Magnetic moments of NaCoPd2Si2 (Imm2)

The starting structure is that of NaPd3Si2 (Imm2), with the Pd on one of its sites replaced by Co.

Method
VASP relaxed the atoms and the lattice in PBE, with PBE PAW potentials (Na_pv, Si, Co, Pd), a 520 eV cutoff, Gaussian smearing of 0.1 eV and 6×6×6 k-points along the computed cell's own vectors. The spins are collinear and spin–orbit coupling is left out, so no moment has an orbital part. An atom's moment is the part within a sphere round it, so the atoms' moments needn't add up to the cell's.

Computing times, on virtual CPUs of a shared Intel Xeon server
Method | k-points | Work | Runs | Total CPU time
PBE (VASP) | 6×6×6 | 1 cell of 12 atoms, relaxed | 6 | 6.1 h
A total includes any relaxation, mostly from another method's geometry, and further runs for band edges, spin states, other properties or references, whose cells and meshes can differ.

The PBE formation energy is against the pure elements, each relaxed by the same method, and has no fitted corrections. In a test on known compounds, such values lay typically 0.05 eV per atom from measured enthalpies, and over 0.18 in one case of ten. It doesn't show whether the crystal is stable against other compounds.

Structure
The crystal is orthorhombic (Imm2). Its 12-atom cell in extended XYZ format, in Å:
12
Lattice="-3.4741 4.6369 2.9021 3.4741 -4.6369 2.9021 3.4741 4.6369 -2.9021" pbc="T T T"
Na 0 0 0.203
Na 0 4.637 2.828
Si 3.474 -1.622 2.523
Si 3.474 3.385 0.265
Si 3.474 1.622 2.523
Si 0 1.252 3.168
Co 1.964 0 2.944
Co 1.511 4.637 0.042
Pd 2.031 2.303 -1.425
Pd 4.917 2.303 -1.425
Pd 1.443 2.334 1.477
Pd -1.443 2.334 1.477

Spin moments in μB, in the same order of atoms:
PBE: 0.00 0.00 0.00 0.00 0.00 0.00 0.00 0.00 0.00 0.00 0.00 0.00

Results
Property | Method and value
Net spin moment of the 12-atom cell | PBE gives 0.00 μB
Formation energy | PBE gives −0.487 eV/atom
Volume | PBE gives 15.58 Å³ per atom

In PBE the state given has no atom with a moment of 0.1 μB or more, and no gap or one of under 0.1 eV. Its spins started with sizes of 2.5 μB on Co. The crystal was first relaxed from a start with parallel spins, and two other patterns of signs were then tried at that geometry. Both ended with much the same moments as the first. An order that wasn't tried may lie lower. The relaxation kept the symmetry of the atoms and their starting spins. Any distortions of under 0.02 Å were then averaged out.